Relaxed structures: SnSi11

One point defect at a time was put into SnSi11: Sn-on-Si antisite (site 2 of 5); Sn vacancy; Li interstitial. The perfect cell has 48 atoms. Its lattice was held, and the atoms relaxed.

SnSi11 (C222), relaxed in r2SCAN:
{"group": "C222", "cell": {"a": 5.534, "b": 16.596, "c": 5.535}, "sites": [["Si", "2b", 0, 0.5, 0], ["Si", "4g", 0, 0.1702, 0], ["Si", "4h", 0, 0.3325, 0.5], ["Si", "4k", 0.25, 0.25, 0.2575], ["Si", "8l", 0.2364, 0.4115, 0.7655], ["Sn", "2d", 0, 0, 0.5]]}

SnSi11 (C222), relaxed in PBEsol:
{"group": "C222", "cell": {"a": 5.521, "b": 16.563, "c": 5.524}, "sites": [["Si", "2b", 0, 0.5, 0], ["Si", "4g", 0, 0.1705, 0], ["Si", "4h", 0, 0.3326, 0.5], ["Si", "4k", 0.25, 0.25, 0.258], ["Si", "8l", 0.2364, 0.4114, 0.7661], ["Sn", "2d", 0, 0, 0.5]]}

A neutral Sn-on-Si antisite (site 2 of 5) in SnSi11 (C222), 48-atom cell, relaxed in r2SCAN:
{"group": "C2", "cell": {"a": 17.495, "b": 11.07, "c": 11.068, "beta": 108.44}, "sites": [["Si", "2a", 0, 0.6213, 0], ["Si", "2b", 0, 0.1211, 0.5], ["Si", "2b", 0, 0.621, 0.5], ["Si", "4c", 0.0002, 0.3816, 0.2525], ["Si", "4c", 0.0004, 0.8759, 0.2528], ["Si", "4c", 0.0794, 0.7485, 0.4165], ["Si", "4c", 0.0796, 0.7499, 0.9151], ["Si", "4c", 0.0796, 0.2498, 0.4148], ["Si", "4c", 0.0819, 0.9995, 0.6657], ["Si", "4c", 0.0822, 0.5002, 0.1654], ["Si", "4c", 0.0825, 0.501, 0.665], ["Si", "4c", 0.085, 0.2597, 0.909], ["Si", "4c", 0.0887, 0.991, 0.1789], ["Si", "4c", 0.16, 0.6329, 0.3231], ["Si", "4c", 0.1614, 0.633, 0.824], ["Si", "4c", 0.1614, 0.367, 0.5872], ["Si", "4c", 0.1614, 0.1332, 0.8209], ["Si", "4c", 0.1615, 0.8671, 0.5878], ["Si", "4c", 0.1634, 0.8643, 0.0889], ["Si", "4c", 0.1635, 0.3704, 0.0878], ["Si", "4c", 0.1636, 0.1326, 0.3278], ["Si", "4c", 0.2498, 0.7501, 0.7504], ["Si", "4c", 0.2499, 0.2479, 0.7479], ["Sn", "2a", 0, 0.1206, 0], ["Sn", "4c", 0.2482, 0.0026, 0.9995], ["Sn", "4c", 0.2485, 0.4997, 0.4969]]}

A neutral Sn-on-Si antisite (site 2 of 5) in SnSi11 (C222), 48-atom cell, relaxed in PBEsol:
{"group": "C2", "cell": {"a": 17.459, "b": 11.048, "c": 11.042, "beta": 108.44}, "sites": [["Si", "2a", 0, 0.1209, 0], ["Si", "2b", 0, 0.1206, 0.5], ["Si", "2b", 0, 0.6208, 0.5], ["Si", "4c", 0.0004, 0.376, 0.2528], ["Si", "4c", 0.0004, 0.8819, 0.2526], ["Si", "4c", 0.0791, 0.2485, 0.4165], ["Si", "4c", 0.0793, 0.2499, 0.915], ["Si", "4c", 0.0794, 0.7497, 0.4147], ["Si", "4c", 0.082, 0.4994, 0.6658], ["Si", "4c", 0.0825, 0.0002, 0.1654], ["Si", "4c", 0.0827, 0.001, 0.6651], ["Si", "4c", 0.0848, 0.76, 0.9089], ["Si", "4c", 0.0891, 0.4908, 0.1793], ["Si", "4c", 0.1597, 0.1333, 0.3229], ["Si", "4c", 0.1612, 0.1332, 0.824], ["Si", "4c", 0.1612, 0.6335, 0.8206], ["Si", "4c", 0.1613, 0.8667, 0.5872], ["Si", "4c", 0.1614, 0.3669, 0.5877], ["Si", "4c", 0.1634, 0.3639, 0.0888], ["Si", "4c", 0.1636, 0.8703, 0.0878], ["Si", "4c", 0.1636, 0.633, 0.3279], ["Si", "4c", 0.2498, 0.2501, 0.7504], ["Si", "4c", 0.2498, 0.7478, 0.7478], ["Sn", "2a", 0, 0.6201, 0], ["Sn", "4c", 0.248, 0.5029, 0.9995], ["Sn", "4c", 0.2483, 0.9998, 0.4967]]}

A neutral Sn vacancy in SnSi11 (C222), 48-atom cell, spin-polarized, relaxed in r2SCAN:
{"group": "C2", "cell": {"a": 17.495, "b": 11.07, "c": 11.068, "beta": 108.44}, "sites": [["Si", "4c", 0.0006, 0.986, 0.2365], ["Si", "4c", 0.0017, 0.5139, 0.7632], ["Si", "4c", 0.0853, 0.856, 0.1494], ["Si", "4c", 0.0856, 0.6463, 0.9363], ["Si", "4c", 0.087, 0.1111, 0.4046], ["Si", "4c", 0.0873, 0.3886, 0.6807], ["Si", "4c", 0.0878, 0.3862, 0.1758], ["Si", "4c", 0.0882, 0.1142, 0.9138], ["Si", "4c", 0.0885, 0.8803, 0.6783], ["Si", "4c", 0.0885, 0.6178, 0.41], ["Si", "4c", 0.1654, 0.25, 0.8331], ["Si", "4c", 0.1673, 0.2499, 0.3333], ["Si", "4c", 0.1675, 0.7484, 0.3295], ["Si", "4c", 0.1677, 0.9982, 0.5822], ["Si", "4c", 0.1683, 0.5073, 0.087], ["Si", "4c", 0.1695, 0.5, 0.5847], ["Si", "4c", 0.1696, 0.7518, 0.8392], ["Si", "4c", 0.1699, 0.9944, 0.0839], ["Si", "4c", 0.2455, 0.3752, 0.9989], ["Si", "4c", 0.2467, 0.1278, 0.746], ["Si", "4c", 0.2493, 0.1261, 0.2486], ["Si", "4c", 0.2493, 0.8711, 0.4977], ["Sn", "2a", 0, 0.2501, 0], ["Sn", "2b", 0, 0.2497, 0.5], ["Sn", "2b", 0, 0.7487, 0.5]]}

A neutral Sn vacancy in SnSi11 (C222), 48-atom cell, spin-polarized, relaxed in PBEsol:
{"group": "C2", "cell": {"a": 17.459, "b": 11.048, "c": 11.042, "beta": 108.44}, "sites": [["Si", "4c", 0.001, 0.9828, 0.2335], ["Si", "4c", 0.0026, 0.517, 0.7664], ["Si", "4c", 0.0831, 0.8487, 0.1408], ["Si", "4c", 0.0836, 0.6538, 0.9427], ["Si", "4c", 0.0865, 0.1095, 0.4024], ["Si", "4c", 0.0869, 0.3901, 0.6818], ["Si", "4c", 0.0877, 0.3872, 0.1762], ["Si", "4c", 0.0883, 0.1131, 0.9142], ["Si", "4c", 0.0885, 0.6177, 0.4091], ["Si", "4c", 0.0885, 0.88, 0.6793], ["Si", "4c", 0.1649, 0.2499, 0.8328], ["Si", "4c", 0.1667, 0.7489, 0.3278], ["Si", "4c", 0.1673, 0.998, 0.5816], ["Si", "4c", 0.1674, 0.2499, 0.3333], ["Si", "4c", 0.1677, 0.5092, 0.087], ["Si", "4c", 0.1694, 0.5, 0.5844], ["Si", "4c", 0.1696, 0.9928, 0.0845], ["Si", "4c", 0.1696, 0.7516, 0.8408], ["Si", "4c", 0.2446, 0.376, 0.9986], ["Si", "4c", 0.2462, 0.128, 0.7451], ["Si", "4c", 0.2489, 0.8709, 0.4969], ["Si", "4c", 0.2494, 0.1256, 0.2482], ["Sn", "2a", 0, 0.2501, 0], ["Sn", "2b", 0, 0.2496, 0.5], ["Sn", "2b", 0, 0.7485, 0.5]]}

A neutral Li interstitial in SnSi11 (C222), 48-atom cell, relaxed in r2SCAN:
{"group": "C2", "cell": {"a": 17.495, "b": 11.07, "c": 11.068, "beta": 108.44}, "sites": [["Li", "2a", 0, 0.2501, 0], ["Si", "2a", 0, 0.5012, 0], ["Si", "2a", 0, 0.9989, 0], ["Si", "2b", 0, 0.5006, 0.5], ["Si", "2b", 0, 0.9993, 0.5], ["Si", "4c", 0.0884, 0.6179, 0.662], ["Si", "4c", 0.0884, 0.8821, 0.4268], ["Si", "4c", 0.0891, 0.8833, 0.9262], ["Si", "4c", 0.0892, 0.6169, 0.1625], ["Si", "4c", 0.0895, 0.3844, 0.4279], ["Si", "4c", 0.0896, 0.1155, 0.6615], ["Si", "4c", 0.0905, 0.114, 0.1669], ["Si", "4c", 0.0906, 0.3862, 0.9238], ["Si", "4c", 0.1674, 0.7501, 0.0834], ["Si", "4c", 0.1675, 0.7499, 0.5841], ["Si", "4c", 0.1677, 0.2498, 0.5836], ["Si", "4c", 0.1679, 0.2502, 0.0842], ["Si", "4c", 0.1703, 0.5002, 0.335], ["Si", "4c", 0.1706, 0.9996, 0.8352], ["Si", "4c", 0.1717, 0.9978, 0.3389], ["Si", "4c", 0.1719, 0.5023, 0.8331], ["Si", "4c", 0.2495, 0.6289, 0.4993], ["Si", "4c", 0.2496, 0.1286, 0.9992], ["Si", "4c", 0.2497, 0.8705, 0.2502], ["Si", "4c", 0.2499, 0.3719, 0.2505], ["Sn", "4c", 0.0001, 0.75, 0.2493], ["Sn", "4c", 0.0001, 0.25, 0.7449]]}

A neutral Li interstitial in SnSi11 (C222), 48-atom cell, relaxed in PBEsol:
{"group": "C2", "cell": {"a": 17.459, "b": 11.048, "c": 11.042, "beta": 108.44}, "sites": [["Li", "2b", 0, 0.2501, 0.5], ["Si", "2a", 0, 0.5006, 0], ["Si", "2a", 0, 0.9993, 0], ["Si", "2b", 0, 0.5009, 0.5], ["Si", "2b", 0, 0.9993, 0.5], ["Si", "4c", 0.0883, 0.6177, 0.162], ["Si", "4c", 0.0885, 0.8822, 0.9269], ["Si", "4c", 0.0891, 0.8838, 0.4264], ["Si", "4c", 0.0893, 0.6165, 0.6623], ["Si", "4c", 0.0896, 0.3848, 0.928], ["Si", "4c", 0.0897, 0.1151, 0.1616], ["Si", "4c", 0.0907, 0.1137, 0.6672], ["Si", "4c", 0.0908, 0.3866, 0.4237], ["Si", "4c", 0.1671, 0.75, 0.5831], ["Si", "4c", 0.1673, 0.7499, 0.0842], ["Si", "4c", 0.1674, 0.2498, 0.0834], ["Si", "4c", 0.1676, 0.2502, 0.5841], ["Si", "4c", 0.1706, 0.5002, 0.8351], ["Si", "4c", 0.1709, 0.9996, 0.3354], ["Si", "4c", 0.1721, 0.9976, 0.8394], ["Si", "4c", 0.1724, 0.5025, 0.3331], ["Si", "4c", 0.2494, 0.6293, 0.9993], ["Si", "4c", 0.2495, 0.129, 0.4992], ["Si", "4c", 0.2497, 0.87, 0.7502], ["Si", "4c", 0.2498, 0.3716, 0.7504], ["Sn", "4c", 0.0002, 0.25, 0.2449], ["Sn", "4c", 0.0002, 0.75, 0.749]]}
